Crystal record: Sr8RhAu2 (C2/m)

The starting structure is a calculated one from the Alexandria database (agm005871303).

How was it computed?
Our DFT code relaxed the cell in r2SCAN, with our DFT code's soft PAW datasets, plane waves to 500 eV, Gaussian smearing of 0.1 eV. That geometry also served for the hybrid HSE06 (our DFT code). A copy was also relaxed with PBEsol (our DFT code) and the machine-learned potential PET-MAD-S 1.6.

Computing times, on virtual CPUs of a shared AMD EPYC server
Method | k-points | One run
r2SCAN (our DFT code) | 4×4×5 | 85 s on 1 CPU
r2SCAN (GPAW) | 4×4×5 | not given
PBEsol (our DFT code) | 4×4×5 | 61 s on 1 CPU
r2SCAN+SOC (our DFT code) | 4×4×5 | 69 s on 4 CPUs
HSE06 (our DFT code) | 4×4×5 | 73 s on 8 CPUs
PET-MAD-S 1.6 | n/a | under 1 s on 1 CPU
One run is the wall time to compute the 11-atom cell from scratch, at fixed geometry with those k-points, plus any analysis of its bands, orbitals and charges, which differs between methods.

HSE06 tends to make a metal's bands too wide and its moments too large, so a GGA is often nearer to measurement. The density of states is a broadened average over interpolated bands, and can be 20% or more from the value at the Fermi level itself.

What does the calculation predict?
Property | Method and value
Formation energy (eV/atom) | r2SCAN gives −0.398, PBEsol gives −0.346, PET-MAD-S 1.6 gives −0.383
Volume per atom (Å³) | r2SCAN gives 41.25, PBEsol gives 39.30, PET-MAD-S 1.6 gives 41.00
Bulk modulus (GPa) | PBEsol gives 23
Density of states within 0.4 eV of E_F (states/eV per atom) | r2SCAN gives 0.67, HSE06 gives 0.58, PBEsol gives 0.70
Shear modulus (GPa) | PBEsol gives 7
Debye temperature from elasticity (K) | PBEsol gives 119
Highest phonon at Γ (cm⁻¹) | PBEsol gives 155, PET-MAD-S 1.6 gives 152

It has no band gap in r2SCAN. It has none in HSE06 either.

What is known of its stability?
At 0 K, PBEsol finds no imaginary vibration at the zone centre, though PET-MAD-S 1.6 finds almost no stiffness against one strain.

Where are the atoms?
Monoclinic, C2/m (No. 12), with a = 13.369 Å, b = 9.648 Å, c = 7.389 Å, β = 107.8°
Sr 4i (0.1331, 0, 0.754), 4i (0.4212, 0, 0.230), 8j (0.1429, 0.202, 0.249)
Rh 2a (0, 0, 0)
Au 4i (0.3172, 0, 0.560)